Relaxed structures: Hf3Zr3C2N2

In Hf3Zr3C2N2, one N atom in 6 (next to 4 Hf and 2 Zr) was replaced by S or Se. All runs used one cell of 30 atoms, in which the atoms and the lattice relaxed.

S substituting for N (next to 4 Hf and 2 Zr) in Hf3Zr3C2N2 (P1), 1 in 6, relaxed in LDA:
30
Lattice="-0.0033 -3.2718 5.6681 -0.0094 6.5436 5.6681 -7.779 0.0049 -3.7713" pbc="T T T"
C -6.423 0.009 -1.879
Zr -7.763 -1.625 -0.939
Hf -5.229 0.01 0.005
C -6.456 1.638 0.941
N -1.329 1.603 0.929
C -6.426 -1.635 0.954
Hf -7.763 -3.257 1.91
Hf -7.753 -0.068 1.854
Hf -2.508 -0.008 1.892
Hf -2.61 3.087 1.942
Hf -7.745 3.344 1.866
Zr -5.251 1.632 2.832
Zr -0.006 1.626 2.835
Zr -5.2 -1.616 2.861
Zr -5.199 4.916 2.86
C -6.457 -0.002 3.794
N -1.351 -0.021 3.764
C -6.437 3.285 3.789
N -1.378 3.284 3.784
Zr -2.68 1.606 4.553
Zr -2.541 -1.634 4.716
Zr -2.51 4.915 4.731
Zr -7.764 1.649 4.799
Hf -5.264 -0.01 5.673
Hf -5.238 3.294 5.674
S -1.445 1.641 6.604
C -6.426 1.654 6.632
N -1.329 4.931 6.6
Hf -2.589 3.455 7.65
N -1.355 3.278 9.471

Se substituting for N (next to 4 Hf and 2 Zr) in Hf3Zr3C2N2 (P1), 1 in 6, relaxed in LDA:
30
Lattice="-0.0019 -3.2873 5.6929 -0.0148 6.5761 5.6939 -7.7988 0.0099 -3.7868" pbc="T T T"
C -6.437 0.018 -1.882
Hf -5.239 0.019 0.003
N -1.327 1.598 0.927
C -6.478 1.651 0.942
C -6.431 -1.638 0.958
Hf -7.755 -0.092 1.845
Hf -7.771 -3.263 1.925
Hf -2.502 -0.018 1.9
Hf -7.74 3.397 1.867
Hf -2.656 3.032 1.96
Zr -5.295 1.641 2.843
Zr -5.221 -1.608 2.885
Zr -0.01 1.635 2.851
Zr -5.213 4.952 2.885
C -6.486 0.004 3.816
N -1.352 -0.03 3.776
C -6.458 3.31 3.809
N -1.393 3.304 3.802
Zr -2.727 1.594 4.511
Zr -2.534 -1.64 4.735
Zr -2.494 4.932 4.746
Zr -7.787 4.948 4.75
Zr -7.762 1.67 4.853
Hf -5.28 -0.008 5.696
Hf -5.247 3.325 5.698
Se -1.492 1.655 6.636
N -1.33 4.962 6.626
C -6.423 1.676 6.667
Hf -2.632 3.537 7.723
N -1.358 3.296 9.523
